Relaxed structures: LaInZnTeSe2

In LaInZnTeSe2, every Zn atom was replaced by Mg, Cu or Cd. Each began in the structure of LaInZnTeSe2, and the atoms and the lattice relaxed within its symmetry.

LaInZnTeSe2 (Pm), relaxed in r2SCAN:
{"group": "Pm", "cell": {"a": 9.335, "b": 4.324, "c": 9.896, "beta": 103.29}, "sites": [["In", "1a", 0.2804, 0, 0.7895], ["In", "1b", 0.6911, 0.5, 0.1994], ["La", "1a", 0.8294, 0, 0.8545], ["La", "1b", 0.1587, 0.5, 0.1642], ["Se", "1a", 0.9407, 0, 0.163], ["Se", "1b", 0.0558, 0.5, 0.8519], ["Se", "1b", 0.3183, 0.5, 0.4766], ["Se", "1b", 0.6083, 0.5, 0.8587], ["Te", "1a", 0.4018, 0, 0.1245], ["Te", "1a", 0.7099, 0, 0.5142], ["Zn", "1a", 0.4206, 0, 0.396], ["Zn", "1b", 0.5849, 0.5, 0.6076]]}

LaInZnTeSe2 (Pm), relaxed in r2SCAN+rVV10:
{"group": "Pm", "cell": {"a": 9.17, "b": 4.302, "c": 9.729, "beta": 102.47}, "sites": [["In", "1a", 0.2854, 0, 0.7824], ["In", "1b", 0.6914, 0.5, 0.2058], ["La", "1a", 0.829, 0, 0.8544], ["La", "1b", 0.1587, 0.5, 0.1644], ["Se", "1a", 0.938, 0, 0.1664], ["Se", "1b", 0.0574, 0.5, 0.8485], ["Se", "1b", 0.3147, 0.5, 0.48], ["Se", "1b", 0.604, 0.5, 0.8612], ["Te", "1a", 0.4039, 0, 0.1216], ["Te", "1a", 0.7131, 0, 0.5116], ["Zn", "1a", 0.4192, 0, 0.3962], ["Zn", "1b", 0.5853, 0.5, 0.6075]]}

LaInMgTeSe2 (Pm), relaxed in PBEsol:
{"group": "Pm", "cell": {"a": 8.928, "b": 4.403, "c": 9.822, "beta": 99.25}, "sites": [["In", "1a", 0.3068, 0, 0.7941], ["In", "1b", 0.6819, 0.5, 0.2008], ["La", "1a", 0.8445, 0, 0.8511], ["La", "1b", 0.1488, 0.5, 0.1575], ["Mg", "1a", 0.4116, 0, 0.3974], ["Mg", "1b", 0.5676, 0.5, 0.6149], ["Se", "1a", 0.9304, 0, 0.1539], ["Se", "1b", 0.0751, 0.5, 0.851], ["Se", "1b", 0.2923, 0.5, 0.4704], ["Se", "1b", 0.6261, 0.5, 0.8773], ["Te", "1a", 0.3978, 0, 0.1141], ["Te", "1a", 0.7169, 0, 0.5174]]}

LaInCuTeSe2 (Pm), relaxed in PBEsol:
{"group": "Pm", "cell": {"a": 9.107, "b": 4.06, "c": 9.128, "beta": 102.65}, "sites": [["Cu", "1a", 0.5768, 0, 0.577], ["Cu", "1b", 0.4335, 0.5, 0.4196], ["In", "1a", 0.1797, 0, 0.6737], ["In", "1b", 0.789, 0.5, 0.3095], ["La", "1a", 0.1907, 0, 0.155], ["La", "1b", 0.8289, 0.5, 0.8377], ["Se", "1a", 0.516, 0, 0.3065], ["Se", "1a", 0.8522, 0, 0.0792], ["Se", "1a", 0.8549, 0, 0.6094], ["Se", "1b", 0.1647, 0.5, 0.9182], ["Te", "1b", 0.1368, 0.5, 0.4046], ["Te", "1b", 0.4767, 0.5, 0.7096]]}

LaInCdTeSe2 (Pm), relaxed in PBEsol:
{"group": "Pm", "cell": {"a": 8.933, "b": 4.388, "c": 9.881, "beta": 101.87}, "sites": [["Cd", "1a", 0.4114, 0, 0.3963], ["Cd", "1b", 0.5841, 0.5, 0.6087], ["In", "1a", 0.2872, 0, 0.7861], ["In", "1b", 0.6947, 0.5, 0.205], ["La", "1a", 0.8309, 0, 0.8553], ["La", "1b", 0.1587, 0.5, 0.158], ["Se", "1a", 0.9394, 0, 0.1584], ["Se", "1b", 0.0598, 0.5, 0.8512], ["Se", "1b", 0.2821, 0.5, 0.479], ["Se", "1b", 0.6104, 0.5, 0.8773], ["Te", "1a", 0.406, 0, 0.1125], ["Te", "1a", 0.7353, 0, 0.5123]]}

LaInCdTeSe2 (Pm), relaxed in r2SCAN+rVV10:
{"group": "Pm", "cell": {"a": 8.977, "b": 4.446, "c": 9.988, "beta": 101.6}, "sites": [["Cd", "1a", 0.4135, 0, 0.3962], ["Cd", "1b", 0.5834, 0.5, 0.6089], ["In", "1a", 0.2862, 0, 0.7867], ["In", "1b", 0.6927, 0.5, 0.2033], ["La", "1a", 0.8318, 0, 0.8565], ["La", "1b", 0.1571, 0.5, 0.1578], ["Se", "1a", 0.9385, 0, 0.1585], ["Se", "1b", 0.0609, 0.5, 0.8515], ["Se", "1b", 0.2836, 0.5, 0.4752], ["Se", "1b", 0.612, 0.5, 0.876], ["Te", "1a", 0.4043, 0, 0.1133], ["Te", "1a", 0.7359, 0, 0.5161]]}

LaInCdTeSe2 (Pm), held on the lattice of LaInZnTeSe2, relaxed in r2SCAN:
{"group": "Pm", "cell": {"a": 9.332, "b": 4.325, "c": 9.894, "beta": 103.27}, "sites": [["Cd", "1a", 0.4167, 0, 0.3958], ["Cd", "1b", 0.5819, 0.5, 0.6101], ["In", "1a", 0.2711, 0, 0.7822], ["In", "1b", 0.6967, 0.5, 0.2007], ["La", "1a", 0.8321, 0, 0.858], ["La", "1b", 0.1604, 0.5, 0.158], ["Se", "1a", 0.9452, 0, 0.1646], ["Se", "1b", 0.056, 0.5, 0.8466], ["Se", "1b", 0.2888, 0.5, 0.4795], ["Se", "1b", 0.618, 0.5, 0.8799], ["Te", "1a", 0.4018, 0, 0.1108], ["Te", "1a", 0.7312, 0, 0.5138]]}

LaInCdTeSe2 (Pm), held on the lattice of LaInZnTeSe2, relaxed in PBEsol:
{"group": "Pm", "cell": {"a": 9.097, "b": 4.251, "c": 9.623, "beta": 102.42}, "sites": [["Cd", "1a", 0.4126, 0, 0.3974], ["Cd", "1b", 0.5822, 0.5, 0.6089], ["In", "1a", 0.2804, 0, 0.777], ["In", "1b", 0.6972, 0.5, 0.2073], ["La", "1a", 0.8316, 0, 0.8551], ["La", "1b", 0.161, 0.5, 0.159], ["Se", "1a", 0.9414, 0, 0.1664], ["Se", "1b", 0.0591, 0.5, 0.8436], ["Se", "1b", 0.2818, 0.5, 0.4879], ["Se", "1b", 0.6125, 0.5, 0.8828], ["Te", "1a", 0.4059, 0, 0.1085], ["Te", "1a", 0.7344, 0, 0.5061]]}
